Crystal record: KV4Ni3O12 (R-3)

The starting structure is that of NaV4Mn3O12 (R-3), with Mn replaced by Ni, and Na replaced by K.

VASP relaxed the atoms and the lattice in PBE+U, with PBE PAW potentials (O, K_sv, V_pv, Ni_pv), a 520 eV cutoff, Gaussian smearing of 0.05 eV, U = 3.25 eV on V d, U = 6.2 eV on Ni d and 4×4×4 k-points along the computed cell's own vectors. r2SCAN was run once at that geometry, with no U, from the same starting spins. The spins are collinear and spin–orbit coupling is left out, so no moment has an orbital part. An atom's moment is the part within a sphere round it, so the atoms' moments needn't add up to the cell's. In a test, such moments on V to Ni lay typically 0.2 to 0.4 μB from measured ordered moments. In a test, a search of spin orders like the one below ended with antiparallel spins for three in four known antiferromagnets, and with parallel ones for seven in eight ferromagnets.

Computing times, on virtual CPUs of a shared server
Method | k-points | Work | Runs | Total CPU time
PBE+U (VASP) | 4×4×4 | 1 cell of 20 atoms, relaxed | 30 | 25 h
r2SCAN (VASP) | 4×4×4 | 1 cell of 20 atoms, fixed geometry | 1 | 33 min
A total includes any relaxation, mostly from another method's geometry, and further runs for band edges, spin states, other properties or references, whose cells and meshes can differ.

The PBE+U formation energy is against the pure elements, each relaxed by the same method but with no U on V or Ni. It includes the fitted corrections of Wang et al. (2021) that the Materials Project uses: −0.687 eV for each O, −1.700 eV for each V and −2.541 eV for each Ni. In a test on known compounds, such values lay typically 0.05 eV per atom from measured enthalpies, and over 0.18 in one case of ten. It doesn't show whether the crystal is stable against other compounds.

The crystal is trigonal (R-3). Its 20-atom cell in POSCAR format:
KV4Ni3O12
1.0
5.2271 3.0179 2.1743
-5.2271 3.0179 2.1743
0 -6.0357 2.1743
O K V Ni
12 1 4 3
Direct
0.3137 0.4989 0.198
0.3137 0.1148 0.8154
0.6863 0.8852 0.1846
0.6863 0.5011 0.802
0.198 0.3137 0.4989
0.8154 0.3137 0.1148
0.1846 0.6863 0.8852
0.802 0.6863 0.5011
0.4989 0.198 0.3137
0.1148 0.8154 0.3137
0.8852 0.1846 0.6863
0.5011 0.802 0.6863
0 0 0
0.5 0.5 0.5
0 0.5 0
0.5 0 0
0 0 0.5
0.5 0.5 0
0 0.5 0.5
0.5 0 0.5

Spin moments in μB, in the same order of atoms:
PBE+U: 0.04 0.07 0.07 0.04 0.04 0.07 0.07 0.04 0.04 0.07 0.07 0.04 0.00 −0.06 −0.98 −0.98 −0.98 1.77 1.77 1.77
r2SCAN: 0.08 0.11 0.11 0.08 0.08 0.11 0.11 0.08 0.08 0.11 0.11 0.08 0.00 −0.29 −0.93 −0.93 −0.93 1.63 1.63 1.63

Property | Method and value
Net spin moment of the 20-atom cell | PBE+U gives 3.00 μB, r2SCAN gives 3.00 μB
Formation energy | PBE+U gives −1.983 eV/atom
Volume | PBE+U gives 10.29 Å³ per atom

In PBE+U the state given has antiparallel spins that don't cancel, and a gap at the computed k-points. Its spins started with sizes of 3 μB on some of the V and 3 μB on Ni. The crystal was first relaxed from a start with parallel spins, and two other patterns of signs were then tried at that geometry. The lower lay 2 meV per atom of Ni or V below the first state, so it was relaxed in its turn and is the one given. The first had parallel spins, with a net moment of 9.00 μB for this cell. So small a difference leaves the true order open. The relaxation kept the symmetry of the atoms and their starting spins. Any distortions of under 0.02 Å were then averaged out.